Relaxed structures: Sn2STe

In Sn2STe, one S atom in 7 was replaced by P or Se. All runs used one cell of 28 atoms, in which the atoms and the lattice relaxed.

Sn2STe (R-3m), relaxed in r2SCAN (VASP):
{"group": "R-3m", "cell": {"a": 4.316, "c": 20.951}, "sites": [["S", "3a", 0, 0, 0], ["Sn", "6c", 0, 0, 0.2588], ["Te", "3b", 0, 0, 0.5]]}

Sn2STe (R-3m), relaxed in LAK (VASP):
{"group": "R-3m", "cell": {"a": 4.415, "c": 21.565}, "sites": [["S", "3a", 0, 0, 0], ["Sn", "6c", 0, 0, 0.258], ["Te", "3b", 0, 0, 0.5]]}

P substituting for S in Sn2STe (R-3m), 1 in 7, relaxed in r2SCAN (VASP):
{"group": "R-3", "cell": {"a": 11.396, "c": 20.844}, "sites": [["P", "3a", 0, 0, 0], ["S", "18f", 0.0428, 0.8085, 0.6654], ["Sn", "6c", 0, 0, 0.2589], ["Sn", "18f", 0.0398, 0.8134, 0.926], ["Sn", "18f", 0.0506, 0.8111, 0.4075], ["Te", "3b", 0, 0, 0.5], ["Te", "18f", 0.0474, 0.8103, 0.1664]]}

P substituting for S in Sn2STe (R-3m), 1 in 7, relaxed in PBEsol (GPAW):
{"group": "R-3", "cell": {"a": 11.238, "c": 20.527}, "sites": [["P", "3a", 0, 0, 0], ["S", "18f", 0.0463, 0.2367, 0.6664], ["Sn", "6c", 0, 0, 0.2592], ["Sn", "18f", 0.0427, 0.2287, 0.9267], ["Sn", "18f", 0.0485, 0.2393, 0.4073], ["Te", "3b", 0, 0, 0.5], ["Te", "18f", 0.047, 0.238, 0.1665]]}

Se substituting for S in Sn2STe (R-3m), 1 in 7, relaxed in r2SCAN (VASP):
{"group": "R-3", "cell": {"a": 11.446, "c": 21.009}, "sites": [["S", "18f", 0.0453, 0.2364, 0.6662], ["Se", "3a", 0, 0, 0], ["Sn", "6c", 0, 0, 0.2582], ["Sn", "18f", 0.0483, 0.2376, 0.4078], ["Sn", "18f", 0.0484, 0.2432, 0.9244], ["Te", "3b", 0, 0, 0.5], ["Te", "18f", 0.0496, 0.2377, 0.1659]]}

Se substituting for S in Sn2STe (R-3m), 1 in 7, relaxed in PBEsol (GPAW):
{"group": "R-3", "cell": {"a": 11.289, "c": 20.692}, "sites": [["S", "18f", 0.0459, 0.2367, 0.6665], ["Se", "3a", 0, 0, 0], ["Sn", "6c", 0, 0, 0.2591], ["Sn", "18f", 0.0476, 0.2379, 0.4077], ["Sn", "18f", 0.0496, 0.2442, 0.9249], ["Te", "3b", 0, 0, 0.5], ["Te", "18f", 0.0497, 0.2374, 0.1658]]}

Se substituting for S in Sn2STe (R-3m), 1 in 7, relaxed in LAK (VASP):
{"group": "R-3", "cell": {"a": 12.064, "c": 22.101}, "sites": [["S", "18f", 0.0253, 0.7763, 0.656], ["Se", "3a", 0, 0, 0], ["Sn", "6c", 0, 0, 0.2439], ["Sn", "18f", 0.027, 0.7871, 0.9248], ["Sn", "18f", 0.0705, 0.8309, 0.4079], ["Te", "3b", 0, 0, 0.5], ["Te", "18f", 0.0632, 0.828, 0.1702]]}
